Relaxed structures: Mo4Te7Se

Biaxial strain was applied to Mo4Te7Se in the (100) plane. Positive strain is tensile. Indices refer to the conventional cell of the ordered crystal (Cm). On the hexagonal axes of the simpler crystal in which Te and Se aren't told apart, (100) is of the type {0001}. The atoms and the rest of the lattice relaxed, so that the only stress is the imposed one.

Mo4Te7Se (Cm), -1.2% biaxial strain in the (100) plane, relaxed in r2SCAN+rVV10 (VASP):
{"group": "Cm", "cell": {"a": 29.044, "b": 3.473, "c": 6.014, "beta": 101.91}, "sites": [["Mo", "2a", 0.1257, 0.5, 0.2924], ["Mo", "2a", 0.1259, 0, 0.7914], ["Mo", "2a", 0.3727, 0, 0.7006], ["Mo", "2a", 0.3727, 0.5, 0.2127], ["Se", "2a", 0.3164, 0.5, 0.4841], ["Te", "2a", 0.0615, 0, 0.3947], ["Te", "2a", 0.0617, 0.5, 0.8946], ["Te", "2a", 0.1899, 0.5, 0.0235], ["Te", "2a", 0.1901, 0, 0.5217], ["Te", "2a", 0.309, 0, 0.9758], ["Te", "2a", 0.4361, 0, 0.1021], ["Te", "2a", 0.4382, 0.5, 0.6063]]}

Mo4Te7Se (Cm), -1.2% biaxial strain in the (100) plane, relaxed in rev-vdW-DF2 (VASP):
{"group": "Cm", "cell": {"a": 28.761, "b": 3.463, "c": 5.995, "beta": 101.99}, "sites": [["Mo", "2a", 0.1272, 0, 0.7873], ["Mo", "2a", 0.1273, 0.5, 0.2995], ["Mo", "2a", 0.3742, 0.5, 0.2088], ["Mo", "2a", 0.3744, 0, 0.7074], ["Se", "2a", 0.1849, 0, 0.5174], ["Te", "2a", 0.0604, 0, 0.3923], ["Te", "2a", 0.0624, 0.5, 0.8966], ["Te", "2a", 0.1922, 0.5, 0.0253], ["Te", "2a", 0.3086, 0.5, 0.4771], ["Te", "2a", 0.3089, 0, 0.975], ["Te", "2a", 0.4396, 0, 0.1067], ["Te", "2a", 0.44, 0.5, 0.6066]]}

Mo4Te7Se (Cm), -2.4% biaxial strain in the (100) plane, relaxed in r2SCAN+rVV10 (VASP):
{"group": "Cm", "cell": {"a": 29.211, "b": 3.431, "c": 5.941, "beta": 101.69}, "sites": [["Mo", "2a", 0.1256, 0.5, 0.2924], ["Mo", "2a", 0.1259, 0, 0.7913], ["Mo", "2a", 0.3727, 0, 0.7011], ["Mo", "2a", 0.3728, 0.5, 0.2123], ["Se", "2a", 0.3163, 0.5, 0.4841], ["Te", "2a", 0.0613, 0, 0.3945], ["Te", "2a", 0.0616, 0.5, 0.8945], ["Te", "2a", 0.19, 0.5, 0.0236], ["Te", "2a", 0.1903, 0, 0.5218], ["Te", "2a", 0.3088, 0, 0.9757], ["Te", "2a", 0.4364, 0, 0.1024], ["Te", "2a", 0.4383, 0.5, 0.6063]]}

Mo4Te7Se (Cm), -2.4% biaxial strain in the (100) plane, relaxed in rev-vdW-DF2 (VASP):
{"group": "Cm", "cell": {"a": 28.926, "b": 3.42, "c": 5.922, "beta": 101.78}, "sites": [["Mo", "2a", 0.1255, 0.5, 0.2926], ["Mo", "2a", 0.1258, 0, 0.7911], ["Mo", "2a", 0.3727, 0, 0.7011], ["Mo", "2a", 0.3729, 0.5, 0.2123], ["Se", "2a", 0.3151, 0.5, 0.4826], ["Te", "2a", 0.0598, 0, 0.3931], ["Te", "2a", 0.0602, 0.5, 0.8931], ["Te", "2a", 0.1912, 0.5, 0.0251], ["Te", "2a", 0.1916, 0, 0.5231], ["Te", "2a", 0.3077, 0, 0.9745], ["Te", "2a", 0.4378, 0, 0.1038], ["Te", "2a", 0.4397, 0.5, 0.6077]]}

Mo4Te7Se (Cm), -3.6% biaxial strain in the (100) plane, relaxed in r2SCAN+rVV10 (VASP):
{"group": "Cm", "cell": {"a": 29.378, "b": 3.389, "c": 5.868, "beta": 101.47}, "sites": [["Mo", "2a", 0.1272, 0, 0.7882], ["Mo", "2a", 0.1273, 0.5, 0.2985], ["Mo", "2a", 0.3742, 0.5, 0.2087], ["Mo", "2a", 0.3744, 0, 0.7075], ["Se", "2a", 0.1838, 0, 0.516], ["Te", "2a", 0.0616, 0, 0.3937], ["Te", "2a", 0.0633, 0.5, 0.8974], ["Te", "2a", 0.1913, 0.5, 0.0246], ["Te", "2a", 0.3096, 0.5, 0.4779], ["Te", "2a", 0.3099, 0, 0.9763], ["Te", "2a", 0.4386, 0, 0.1056], ["Te", "2a", 0.4389, 0.5, 0.6056]]}

Mo4Te7Se (Cm), -3.6% biaxial strain in the (100) plane, relaxed in rev-vdW-DF2 (VASP):
{"group": "Cm", "cell": {"a": 29.097, "b": 3.378, "c": 5.85, "beta": 101.57}, "sites": [["Mo", "2a", 0.1255, 0.5, 0.2927], ["Mo", "2a", 0.1258, 0, 0.791], ["Mo", "2a", 0.3728, 0, 0.7015], ["Mo", "2a", 0.3729, 0.5, 0.2118], ["Se", "2a", 0.315, 0.5, 0.4824], ["Te", "2a", 0.0596, 0, 0.3929], ["Te", "2a", 0.06, 0.5, 0.8929], ["Te", "2a", 0.1913, 0.5, 0.0253], ["Te", "2a", 0.1917, 0, 0.5234], ["Te", "2a", 0.3075, 0, 0.9742], ["Te", "2a", 0.4381, 0, 0.1041], ["Te", "2a", 0.4398, 0.5, 0.6077]]}

Mo4Te7Se (Cm), -3.6% biaxial strain in the (100) plane, other dimensions held, relaxed in r2SCAN+rVV10 (VASP):
{"group": "Cm", "cell": {"a": 28.827, "b": 3.389, "c": 5.868, "beta": 101.7}, "sites": [["Mo", "2a", 0.1273, 0, 0.7881], ["Mo", "2a", 0.1274, 0.5, 0.2987], ["Mo", "2a", 0.3741, 0.5, 0.2088], ["Mo", "2a", 0.3744, 0, 0.7073], ["Se", "2a", 0.185, 0, 0.5173], ["Te", "2a", 0.0605, 0, 0.3925], ["Te", "2a", 0.0623, 0.5, 0.8964], ["Te", "2a", 0.1924, 0.5, 0.0256], ["Te", "2a", 0.3083, 0.5, 0.477], ["Te", "2a", 0.3087, 0, 0.9748], ["Te", "2a", 0.4397, 0, 0.1067], ["Te", "2a", 0.44, 0.5, 0.6067]]}

Mo4Te7Se (Cm), -3.6% biaxial strain in the (100) plane, other dimensions held, relaxed in rev-vdW-DF2 (VASP):
{"group": "Cm", "cell": {"a": 28.56, "b": 3.378, "c": 5.85, "beta": 101.79}, "sites": [["Mo", "2a", 0.1255, 0.5, 0.2929], ["Mo", "2a", 0.1258, 0, 0.7909], ["Mo", "2a", 0.3726, 0, 0.7011], ["Mo", "2a", 0.3728, 0.5, 0.2121], ["Se", "2a", 0.3137, 0.5, 0.4812], ["Te", "2a", 0.0585, 0, 0.3917], ["Te", "2a", 0.0589, 0.5, 0.8918], ["Te", "2a", 0.1925, 0.5, 0.0267], ["Te", "2a", 0.193, 0, 0.5242], ["Te", "2a", 0.3064, 0, 0.9733], ["Te", "2a", 0.4392, 0, 0.1051], ["Te", "2a", 0.4409, 0.5, 0.609]]}
